Relaxed structures: CuAlO2

The amount of Ta in CuAlO2 was varied, by putting it in place of one Cu atom in cells of 64, 36 and 16 atoms. In each cell the atoms and the lattice relaxed.

Ta substituting for Cu in CuAlO2 (R-3m), 6.25% Ta, spin-polarized, relaxed in r2SCAN:
{"group": "R-3m", "cell": {"a": 11.394, "c": 17.11}, "sites": [["Al", "3b", 0, 0, 0.5], ["Al", "9d", 0, 0.5, 0.5], ["Al", "18g", 0, 0.25, 0.5], ["Al", "18h", 0.085, 0.17, 0.1714], ["Cu", "9e", 0, 0.5, 0], ["Cu", "18f", 0, 0.24, 0], ["Cu", "18h", 0.0844, 0.1688, 0.6654], ["O", "6c", 0, 0, 0.1146], ["O", "18h", 0.0021, 0.501, 0.1085], ["O", "18h", 0.0835, 0.167, 0.5563], ["O", "18h", 0.0836, 0.1671, 0.7745], ["O", "36i", 0.0008, 0.2496, 0.1118], ["Ta", "3a", 0, 0, 0]]}

Ta substituting for Cu in CuAlO2 (R-3m), 6.25% Ta, spin-polarized, relaxed in PBEsol:
{"group": "R-3m", "cell": {"a": 11.412, "c": 17.068}, "sites": [["Al", "3b", 0, 0, 0.5], ["Al", "9d", 0, 0.5, 0.5], ["Al", "18g", 0, 0.2499, 0.5], ["Al", "18h", 0.0851, 0.1702, 0.1716], ["Cu", "9e", 0, 0.5, 0], ["Cu", "18f", 0, 0.2378, 0], ["Cu", "18h", 0.0845, 0.1689, 0.6654], ["O", "6c", 0, 0, 0.1144], ["O", "18h", 0.0023, 0.5012, 0.1082], ["O", "18h", 0.0835, 0.167, 0.5566], ["O", "18h", 0.0836, 0.1672, 0.7742], ["O", "36i", 0.0009, 0.2496, 0.1115], ["Ta", "3a", 0, 0, 0]]}

Ta substituting for Cu in CuAlO2 (R-3m), 6.25% Ta, spin-polarized, relaxed in r2SCAN+D3(BJ)-ATM:
{"group": "R-3m", "cell": {"a": 11.359, "c": 17.085}, "sites": [["Al", "3b", 0, 0, 0.5], ["Al", "9d", 0, 0.5, 0.5], ["Al", "18g", 0, 0.2499, 0.5], ["Al", "18h", 0.085, 0.17, 0.1713], ["Cu", "9e", 0, 0.5, 0], ["Cu", "18f", 0, 0.2404, 0], ["Cu", "18h", 0.0844, 0.1688, 0.6654], ["O", "6c", 0, 0, 0.1147], ["O", "18h", 0.0021, 0.5011, 0.1085], ["O", "18h", 0.0835, 0.167, 0.5564], ["O", "18h", 0.0836, 0.1672, 0.7745], ["O", "36i", 0.0009, 0.2497, 0.1117], ["Ta", "3a", 0, 0, 0]]}

Ta substituting for Cu in CuAlO2 (R-3m), 6.25% Ta, spin-polarized, relaxed in HSE06:
{"group": "R-3m", "cell": {"a": 11.437, "c": 17.088}, "sites": [["Al", "3b", 0, 0, 0.5], ["Al", "9d", 0, 0.5, 0.5], ["Al", "18g", 0, 0.2499, 0.5], ["Al", "18h", 0.0852, 0.1704, 0.171], ["Cu", "9e", 0, 0.5, 0], ["Cu", "18f", 0, 0.2423, 0], ["Cu", "18h", 0.0842, 0.1684, 0.6656], ["O", "6c", 0, 0, 0.1142], ["O", "18h", 0.002, 0.501, 0.1087], ["O", "18h", 0.0834, 0.1668, 0.775], ["O", "18h", 0.0835, 0.1669, 0.5562], ["O", "36i", 0.0008, 0.2499, 0.1118], ["Ta", "3a", 0, 0, 0]]}

Ta substituting for Cu in CuAlO2 (R-3m), 11.1% Ta, spin-polarized, relaxed in r2SCAN:
{"group": "C2/m", "cell": {"a": 11.612, "b": 8.555, "c": 8.735, "beta": 122.94}, "sites": [["Al", "2c", 0, 0, 0.5], ["Al", "4h", 0, 0.3328, 0.5], ["Al", "4i", 0.1592, 0.5, 0.8302], ["Al", "8j", 0.1709, 0.1698, 0.8295], ["Cu", "4g", 0, 0.3202, 0], ["Cu", "4i", 0.1675, 0.5, 0.3361], ["Cu", "8j", 0.16, 0.1594, 0.3222], ["O", "4i", 0.0222, 0.5, 0.3719], ["O", "4i", 0.1508, 0, 0.9611], ["O", "4i", 0.1887, 0, 0.7026], ["O", "8j", 0.0172, 0.1665, 0.3695], ["O", "8j", 0.1475, 0.3333, 0.9624], ["O", "8j", 0.1853, 0.3356, 0.7019], ["Ta", "2a", 0, 0, 0]]}

Ta substituting for Cu in CuAlO2 (R-3m), 11.1% Ta, spin-polarized, relaxed in PBEsol:
{"group": "C2/m", "cell": {"a": 11.583, "b": 8.569, "c": 8.731, "beta": 122.77}, "sites": [["Al", "2c", 0, 0, 0.5], ["Al", "4h", 0, 0.3328, 0.5], ["Al", "4i", 0.1588, 0.5, 0.83], ["Al", "8j", 0.1712, 0.17, 0.8293], ["Cu", "4g", 0, 0.3168, 0], ["Cu", "4i", 0.1677, 0.5, 0.3364], ["Cu", "8j", 0.1582, 0.1577, 0.3188], ["O", "4i", 0.0229, 0.5, 0.372], ["O", "4i", 0.1506, 0, 0.9611], ["O", "4i", 0.1892, 0, 0.7024], ["O", "8j", 0.0174, 0.1665, 0.3692], ["O", "8j", 0.1471, 0.3333, 0.9625], ["O", "8j", 0.1857, 0.336, 0.7015], ["Ta", "2a", 0, 0, 0]]}

Ta substituting for Cu in CuAlO2 (R-3m), 11.1% Ta, spin-polarized, relaxed in r2SCAN+D3(BJ)-ATM:
{"group": "C2/m", "cell": {"a": 11.594, "b": 8.528, "c": 8.713, "beta": 122.99}, "sites": [["Al", "2c", 0, 0, 0.5], ["Al", "4h", 0, 0.3328, 0.5], ["Al", "4i", 0.1593, 0.5, 0.8302], ["Al", "8j", 0.1709, 0.1697, 0.8295], ["Cu", "4g", 0, 0.321, 0], ["Cu", "4i", 0.1675, 0.5, 0.3361], ["Cu", "8j", 0.1604, 0.1598, 0.3229], ["O", "4i", 0.0223, 0.5, 0.3718], ["O", "4i", 0.1509, 0, 0.9611], ["O", "4i", 0.1888, 0, 0.7025], ["O", "8j", 0.0174, 0.1665, 0.3695], ["O", "8j", 0.1473, 0.3333, 0.9624], ["O", "8j", 0.1854, 0.3356, 0.7018], ["Ta", "2a", 0, 0, 0]]}

Ta substituting for Cu in CuAlO2 (R-3m), 11.1% Ta, spin-polarized, relaxed in HSE06:
{"group": "C2/m", "cell": {"a": 11.597, "b": 8.588, "c": 8.752, "beta": 122.76}, "sites": [["Al", "2c", 0, 0, 0.5], ["Al", "4h", 0, 0.3327, 0.5], ["Al", "4i", 0.1594, 0.5, 0.8296], ["Al", "8j", 0.1704, 0.1701, 0.8294], ["Cu", "4g", 0, 0.3242, 0], ["Cu", "4i", 0.1672, 0.5, 0.3351], ["Cu", "8j", 0.1617, 0.1614, 0.3256], ["O", "4i", 0.0219, 0.5, 0.3718], ["O", "4i", 0.1501, 0, 0.961], ["O", "4i", 0.1884, 0, 0.7032], ["O", "8j", 0.0173, 0.1666, 0.3698], ["O", "8j", 0.148, 0.3339, 0.9624], ["O", "8j", 0.1851, 0.3354, 0.7017], ["Ta", "2a", 0, 0, 0]]}

Ta substituting for Cu in CuAlO2 (R-3m), 25% Ta, spin-polarized, relaxed in r2SCAN:
{"group": "R-3m", "cell": {"a": 5.675, "c": 17.747}, "sites": [["Al", "3b", 0, 0, 0.5], ["Al", "9d", 0, 0.5, 0.5], ["Cu", "9e", 0, 0.5, 0], ["O", "6c", 0, 0, 0.1104], ["O", "18h", 0.0029, 0.5015, 0.8874], ["Ta", "3a", 0, 0, 0]]}

Ta substituting for Cu in CuAlO2 (R-3m), 25% Ta, spin-polarized, relaxed in PBEsol (doubtful):
{"group": "R-3m", "cell": {"a": 5.667, "c": 17.749}, "sites": [["Al", "3b", 0, 0, 0.5], ["Al", "9d", 0, 0.5, 0.5], ["Cu", "9e", 0, 0.5, 0], ["O", "6c", 0, 0, 0.1097], ["O", "18h", 0.0031, 0.5016, 0.8876], ["Ta", "3a", 0, 0, 0]]}

Ta substituting for Cu in CuAlO2 (R-3m), 25% Ta, spin-polarized, relaxed in r2SCAN+D3(BJ)-ATM:
{"group": "R-3m", "cell": {"a": 5.659, "c": 17.717}, "sites": [["Al", "3b", 0, 0, 0.5], ["Al", "9d", 0, 0.5, 0.5], ["Cu", "9e", 0, 0.5, 0], ["O", "6c", 0, 0, 0.1105], ["O", "18h", 0.0028, 0.5014, 0.8875], ["Ta", "3a", 0, 0, 0]]}
